Relaxed structures: Ba3Sn2Te7

Hydrostatic pressure was applied to Ba3Sn2Te7. The atoms and the lattice relaxed at each pressure.

Ba3Sn2Te7 (I4/mmm), at 0.5 GPa, relaxed in PBEsol:
{"group": "I4/mmm", "cell": {"a": 5.541, "c": 27.89}, "sites": [["Ba", "2a", 0, 0, 0], ["Ba", "4e", 0, 0, 0.1676], ["Sn", "4e", 0, 0, 0.3875], ["Te", "2b", 0, 0, 0.5], ["Te", "4e", 0, 0, 0.2896], ["Te", "8g", 0, 0.5, 0.0828]]}

Ba3Sn2Te7 (I4/mmm), at 1 GPa, relaxed in PBEsol:
{"group": "I4/mmm", "cell": {"a": 5.508, "c": 27.828}, "sites": [["Ba", "2a", 0, 0, 0], ["Ba", "4e", 0, 0, 0.1675], ["Sn", "4e", 0, 0, 0.3868], ["Te", "2b", 0, 0, 0.5], ["Te", "4e", 0, 0, 0.289], ["Te", "8g", 0, 0.5, 0.0827]]}

Ba3Sn2Te7 (I4/mmm), at 2 GPa, relaxed in PBEsol:
{"group": "I4/mmm", "cell": {"a": 5.446, "c": 27.73}, "sites": [["Ba", "2a", 0, 0, 0], ["Ba", "4e", 0, 0, 0.1672], ["Sn", "4e", 0, 0, 0.3855], ["Te", "2b", 0, 0, 0.5], ["Te", "4e", 0, 0, 0.2879], ["Te", "8g", 0, 0.5, 0.0824]]}
